Relaxed structures: RhAl3

Films of RhAl3 with (110) faces were cut to different thicknesses. Each has the bulk's composition, and bare surfaces. The in-plane lattice was held at the bulk's, and all atoms relaxed.

RhAl3 (P4/mmm), relaxed in PBEsol (VASP):
{"group": "P4/mmm", "cell": {"a": 2.832, "c": 7.461}, "sites": [["Al", "1b", 0, 0, 0.5], ["Al", "2h", 0.5, 0.5, 0.2161], ["Rh", "1a", 0, 0, 0]]}

RhAl3 (P4/mmm), relaxed in WC (SIESTA):
{"group": "P4/mmm", "cell": {"a": 2.839, "c": 7.489}, "sites": [["Al", "1b", 0, 0, 0.5], ["Al", "2h", 0.5, 0.5, 0.2179], ["Rh", "1a", 0, 0, 0]]}

The (110) surface of RhAl3 (P4/mmm), 4.0 Å film, relaxed in PBEsol (VASP):
8
Lattice="7.461 0 0 0 4.0053 0 0 0 15.0101" pbc="T T F"
Al 1.524 0 6.485
Al 5.937 0 6.485
Rh 0 2.003 6.499
Al 3.731 2.003 6.555
Rh 0 0 8.511
Al 3.731 0 8.455
Al 1.524 2.003 8.525
Al 5.937 2.003 8.525

The (110) surface of RhAl3 (P4/mmm), 4.0 Å film, relaxed in WC (SIESTA):
8
Lattice="7.4886 0 0 0 4.0152 0 0 0 15.0101" pbc="T T F"
Al 1.553 0 6.459
Al 5.936 0 6.459
Rh 0 2.008 6.496
Al 3.744 2.008 6.52
Rh 0 0 8.514
Al 3.744 0 8.49
Al 1.553 2.008 8.551
Al 5.936 2.008 8.551

The (110) surface of RhAl3 (P4/mmm), 6.0 Å film, relaxed in PBEsol (VASP):
12
Lattice="7.461 0 0 0 4.0053 0 0 0 17.0201" pbc="T T F"
Al 1.539 0 6.428
Al 5.922 0 6.428
Rh 0 2.003 6.53
Al 3.731 2.003 6.561
Rh 0 0 8.51
Al 3.731 0 8.51
Al 1.556 2.003 8.51
Al 5.905 2.003 8.51
Rh 0 2.003 10.49
Al 3.731 2.003 10.459
Al 1.539 0 10.592
Al 5.922 0 10.592

The (110) surface of RhAl3 (P4/mmm), 6.0 Å film, relaxed in WC (SIESTA):
12
Lattice="7.4886 0 0 0 4.0152 0 0 0 17.0201" pbc="T T F"
Al 1.574 0 6.411
Al 5.914 0 6.411
Rh 0 2.008 6.52
Al 3.744 2.008 6.541
Rh 0 0 8.51
Al 3.744 0 8.51
Al 1.58 2.008 8.51
Al 5.909 2.008 8.51
Rh 0 2.008 10.5
Al 3.744 2.008 10.479
Al 1.574 0 10.609
Al 5.914 0 10.609

The (110) surface of RhAl3 (P4/mmm), 8.0 Å film, relaxed in PBEsol (VASP):
16
Lattice="7.461 0 0 0 4.0053 0 0 0 19.0302" pbc="T T F"
Al 1.536 0 6.413
Al 5.925 0 6.413
Rh 0 2.003 6.528
Al 3.731 2.003 6.485
Rh 0 0 8.531
Al 3.731 0 8.469
Al 1.588 2.003 8.477
Al 5.873 2.003 8.477
Rh 0 2.003 10.499
Al 1.588 0 10.554
Al 5.873 0 10.554
Al 3.731 2.003 10.561
Rh 0 0 12.502
Al 3.731 0 12.545
Al 1.536 2.003 12.617
Al 5.925 2.003 12.617

The (110) surface of RhAl3 (P4/mmm), 8.0 Å film, relaxed in WC (SIESTA):
16
Lattice="7.4886 0 0 0 4.0152 0 0 0 19.0302" pbc="T T F"
Al 1.571 0 6.396
Al 5.918 0 6.396
Rh 0 2.008 6.512
Al 3.744 2.008 6.471
Rh 0 0 8.525
Al 3.744 0 8.478
Al 1.61 2.008 8.474
Al 5.879 2.008 8.474
Rh 0 2.008 10.505
Al 1.61 0 10.556
Al 5.879 0 10.556
Al 3.744 2.008 10.553
Rh 0 0 12.518
Al 3.744 0 12.559
Al 1.571 2.008 12.634
Al 5.918 2.008 12.634

The (110) surface of RhAl3 (P4/mmm), 10.1 Å film, relaxed in PBEsol (VASP):
20
Lattice="7.461 0 0 0 4.0053 0 0 0 21.0402" pbc="T T F"
Al 1.542 0 6.43
Al 5.919 0 6.43
Rh 0 2.003 6.523
Al 3.731 2.003 6.515
Rh 0 0 8.534
Al 3.731 0 8.485
Al 1.581 2.003 8.469
Al 5.88 2.003 8.469
Al 1.615 0 10.52
Al 5.846 0 10.52
Rh 0 2.003 10.52
Al 3.731 2.003 10.52
Rh 0 0 12.506
Al 3.731 0 12.555
Al 1.581 2.003 12.571
Al 5.88 2.003 12.571
Rh 0 2.003 14.517
Al 3.731 2.003 14.526
Al 1.542 0 14.61
Al 5.919 0 14.61

The (110) surface of RhAl3 (P4/mmm), 10.1 Å film, relaxed in WC (SIESTA):
20
Lattice="7.4886 0 0 0 4.0152 0 0 0 21.0402" pbc="T T F"
Al 1.584 0 6.416
Al 5.904 0 6.416
Rh 0 2.008 6.507
Al 3.744 2.008 6.501
Rh 0 0 8.524
Al 3.744 0 8.496
Al 1.605 2.008 8.467
Al 5.884 2.008 8.467
Al 1.637 0 10.52
Al 5.852 0 10.52
Rh 0 2.008 10.52
Al 3.744 2.008 10.52
Rh 0 0 12.516
Al 3.744 0 12.545
Al 1.605 2.008 12.573
Al 5.884 2.008 12.573
Rh 0 2.008 14.533
Al 3.744 2.008 14.539
Al 1.584 0 14.624
Al 5.904 0 14.624
